Relaxed structures: CaZrS3

In CaZrS3, one S atom in 24 (next to 2 Zr) was replaced by P, As or Se. All runs used one cell of 40 atoms, in which the atoms and the lattice relaxed.

P substituting for S (next to 2 Zr) in CaZrS3 (Pnma), 1 in 24, spin-polarized, relaxed in PBEsol:
40
Lattice="0 -7.4205 0 8.0618 0 0.0252 0.0421 3.7102 13.9322" pbc="T T T"
S 1.256 -4.638 0.607
S 1.261 -0.928 0.612
Zr 5.615 -4.638 0.662
Zr 5.618 -0.928 0.651
S 4.042 -6.495 1.463
S 4.042 -2.781 1.463
Ca 0.803 -6.495 2.795
Ca 0.803 -2.781 2.795
S 6.64 -4.638 2.923
S 6.645 -0.928 2.915
S 2.604 -4.638 4.028
S 2.602 -0.928 4.078
Ca 4.833 -2.766 4.186
Ca 4.833 0.911 4.186
S 8.076 -2.819 5.543
S 8.076 0.964 5.543
Zr 1.656 -4.638 6.309
Zr 1.538 -0.928 6.324
P 5.259 -4.638 6.383
S 5.356 -0.928 6.399
S 2.851 -2.784 7.515
S 2.851 0.929 7.515
Zr 6.5 -2.777 7.66
Zr 6.5 0.922 7.66
S 0.046 -4.638 8.411
S 0.069 -0.928 8.453
Ca 3.267 -4.638 9.768
Ca 3.245 -0.928 9.78
S 5.472 -2.773 9.917
S 5.472 0.918 9.917
S 1.462 -2.787 11.036
S 1.462 0.932 11.036
Ca 7.287 2.783 11.145
Ca 7.287 -0.928 11.174
S 4.054 -0.928 12.496
S 4.055 2.783 12.492
Zr 2.481 -2.783 13.303
S 6.841 -2.782 13.35
Zr 2.481 0.928 13.303
S 6.841 0.927 13.35

As substituting for S (next to 2 Zr) in CaZrS3 (Pnma), 1 in 24, spin-polarized, relaxed in PBEsol:
40
Lattice="0 -7.4348 0 8.0713 0 0.0349 0.0584 3.7174 13.9443" pbc="T T T"
S 1.254 -4.647 0.601
S 1.264 -0.929 0.612
Zr 5.622 -0.929 0.648
Zr 5.622 -4.647 0.667
S 4.047 -6.507 1.457
S 4.047 -2.786 1.457
Ca 0.789 -6.507 2.797
Ca 0.789 -2.787 2.797
S 6.633 -4.647 2.937
S 6.644 -0.929 2.919
S 2.588 -4.647 4.002
S 2.6 -0.929 4.074
Ca 4.822 -2.755 4.168
Ca 4.822 0.896 4.168
S 0.03 -2.833 5.531
S 0.03 0.974 5.531
Zr 1.706 -4.647 6.309
Zr 1.546 -0.929 6.328
As 5.168 -4.647 6.417
S 5.374 -0.929 6.429
S 2.838 -2.775 7.545
S 2.838 0.916 7.545
Zr 6.555 -2.755 7.694
Zr 6.555 0.897 7.694
S 0.059 -4.647 8.403
S 0.093 -0.929 8.478
Ca 3.312 -4.647 9.779
Ca 3.287 -0.929 9.796
S 5.507 -2.778 9.943
S 5.507 0.919 9.943
S 1.49 -2.793 11.045
S 1.49 0.934 11.045
Ca 7.318 -0.929 11.204
Ca 7.328 2.788 11.158
S 4.075 -0.929 12.517
S 4.074 2.788 12.509
Zr 2.498 -2.788 13.315
Zr 2.498 0.929 13.315
S 6.867 -2.788 13.369
S 6.867 0.929 13.369

Se substituting for S (next to 2 Zr) in CaZrS3 (Pnma), 1 in 24, relaxed in PBEsol:
40
Lattice="0 -7.4102 0 8.1871 0 0.0089 0.0148 3.7051 13.8882" pbc="T T T"
S 1.292 -4.631 0.598
Zr 5.699 -4.631 0.638
S 1.299 -0.926 0.606
Zr 5.697 -0.926 0.626
S 4.119 -6.484 1.437
S 4.119 -2.778 1.437
Ca 0.811 -6.484 2.794
Ca 0.811 -2.779 2.794
S 6.739 -4.631 2.887
S 6.745 -0.926 2.878
S 2.631 -4.631 4.026
Ca 4.904 -2.755 4.115
S 2.65 -0.926 4.061
Ca 4.904 0.903 4.115
S 0.043 -2.8 5.507
S 0.043 0.947 5.507
Zr 1.672 -4.631 6.31
Zr 1.594 -0.926 6.309
Se 5.244 -4.631 6.367
S 5.411 -0.926 6.354
S 2.772 -2.75 7.586
Zr 6.63 -2.745 7.612
S 2.772 0.897 7.586
Zr 6.63 0.892 7.612
S 8.177 -4.631 8.38
S 8.189 -0.926 8.43
Ca 3.317 -4.631 9.737
Ca 3.306 -0.926 9.749
S 5.56 -2.776 9.847
S 5.56 0.923 9.847
S 1.462 -2.781 11.004
S 1.462 0.928 11.004
Ca 7.39 -0.926 11.122
Ca 7.398 2.779 11.092
S 4.084 -0.926 12.448
S 4.083 2.779 12.442
Zr 2.501 -2.779 13.251
S 6.909 -2.78 13.287
Zr 2.501 0.926 13.251
S 6.909 0.927 13.287
